Orthorhombic La6ZnGa5 from first principles

The starting structure is a calculated one from the Alexandria database (agm006100078).

We optimised the atoms and lattice with plane-wave PBEsol in Quantum ESPRESSO, keeping the symmetry. We then ran the hybrid HSE06 (VASP) and the hybrid HSEsol (VASP) on the result. For comparison we relaxed it with the machine-learned potential PET-MAD-S 1.6.

Computing times, on virtual CPUs of a shared Intel Xeon server
Method | k-points | One run
PBEsol (Quantum ESPRESSO) | 6×6×6 | 8.3 min on 16 CPUs
HSE06 (VASP) | 6×6×6 | not given
HSEsol (VASP) | 6×6×6 | not given
PET-MAD-S 1.6 | n/a | under 1 s on 1 CPU
One run is the wall time to compute the 12-atom cell from scratch, at fixed geometry with those k-points, plus any analysis of its bands, orbitals and charges, which differs between methods. HSE06 (VASP) takes its exact exchange from every second k-point along each axis. HSEsol (VASP) takes its exact exchange from every second k-point along each axis.

HSE06 tends to make a metal's bands too wide and its moments too large, so a GGA is often nearer to measurement. HSEsol tends to make a metal's bands too wide and its moments too large, so a GGA is often nearer to measurement. HSEsol is HSE06's screened hybrid on PBEsol in place of PBE. The density of states is a broadened average over interpolated bands, and can be 20% or more from the value at the Fermi level itself.

Formation energy (eV/atom): PBEsol gives −0.514, PET-MAD-S 1.6 gives −0.564
Volume per atom (Å³): PBEsol gives 25.52, PET-MAD-S 1.6 gives 26.85
Density of states within 0.4 eV of E_F (states/eV per atom): PBEsol gives 0.77, HSE06 gives 0.52, HSEsol gives 0.54

It has no band gap in PBEsol, and the states at the Fermi level are mainly La d and Ga p. It has none in HSE06 or HSEsol either. PBEsol in the program GPAW has no result, as it didn't converge within the allowed steps.

At 0 K, PET-MAD-S 1.6 finds it unstable, with imaginary vibration at the zone centre (down to 36i cm⁻¹).

data_La6ZnGa5
_symmetry_space_group_name_H-M 'Immm'
_symmetry_Int_Tables_number 71
_cell_length_a 5.242
_cell_length_b 7.416
_cell_length_c 15.754
_cell_angle_alpha 90
_cell_angle_beta 90
_cell_angle_gamma 90
loop_
_atom_site_label
_atom_site_fract_x
_atom_site_fract_y
_atom_site_fract_z
Zn1 0.5 0 0
Ga1 0 0 0.5
Ga2 0 0 0.1643
Ga3 0 0.5 0.1662
La1 0 0.2497 0
La2 0 0.2501 0.333